HgPbZn3S3Te2 (Cm)

HgPbZn3S3Te2 was derived from Cd2Zn3S3Te2 (Cm; itself made from ZnS by substitution) by replacing 50% of the Cd by Hg in an ordered pattern, then replacing Cd by Pb.

Structure relaxed by HSE06 in our DFT code. Relaxed separately: r2SCAN (our DFT code) and the machine-learned potential MACE-MPA-0+D3(BJ).

Computing times, on virtual CPUs of a shared AMD EPYC server
Method | k-points | One run
HSE06 (our DFT code) | 3×3×3 | 52 s on 2 CPUs
r2SCAN (our DFT code) | 6×6×6 | 3.1 min on 1 CPU
r2SCAN+rVV10 (our DFT code) | 6×6×6 | 95 s on 1 CPU
r2SCANh (our DFT code) | 4×4×4 | 1.7 min on 4 CPUs
MACE-MPA-0+D3(BJ) | n/a | under 1 s on 1 CPU
One run is the wall time to compute the 10-atom cell from scratch, at fixed geometry with those k-points, plus any analysis of its bands, orbitals and charges, which differs between methods. Semilocal runs correct the energies, forces and stresses of HSE06 (our DFT code) and r2SCANh (our DFT code) for a coarse k-mesh, and a single run's time leaves them out.

A machine-learned potential finds that this structure, once disturbed, distorts and gains at least 10 meV per atom. Spin-orbit coupling is left out of the properties listed below, though the crystal holds Hg, Pb and Te. The formation energy's elemental references include the S8 molecule. The HSE06 k-mesh is coarse, which can put its gap about 0.1 eV off.

Property | HSE06 | r2SCAN | MACE-MPA-0+D3(BJ)
Band gap (eV) | 1.78 | 1.29 | n/a
Formation energy (eV/atom) | −0.542 | −0.543 | −0.434
Volume per atom (Å³) | 26.83 | 26.45 | 26.03
Harmonic-mean hole mass (m_e) | n/a | 0.37 | n/a
Highest TO phonon at Γ (cm⁻¹) | 314 | 318 | 306

Local-orbital PBEsol in the program CP2K disagrees on the band gap, giving 0.78 eV.

At 0 K, HSE06 finds no imaginary vibration at the zone centre, though PBEsol in our DFT code finds it unstable against strain.

data_HgPbZn3S3Te2
_symmetry_space_group_name_H-M 'Cm'
_symmetry_Int_Tables_number 8
_cell_length_a 13.469
_cell_length_b 4.218
_cell_length_c 10.678
_cell_angle_alpha 90
_cell_angle_beta 117.82
_cell_angle_gamma 90
loop_
_atom_site_label
_atom_site_fract_x
_atom_site_fract_y
_atom_site_fract_z
S1 0.5994 0 0.12
S2 0.8402 0 0.0297
S3 0.3768 0 0.3411
Zn1 0.0113 0 0.0175
Zn2 0.7988 0 0.223
Zn3 0.3929 0 0.5716
Hg1 0.5701 0 0.3413
Pb1 0.2414 0 0.8409
Te1 0.9873 0 0.7472
Te2 0.1819 0 0.5177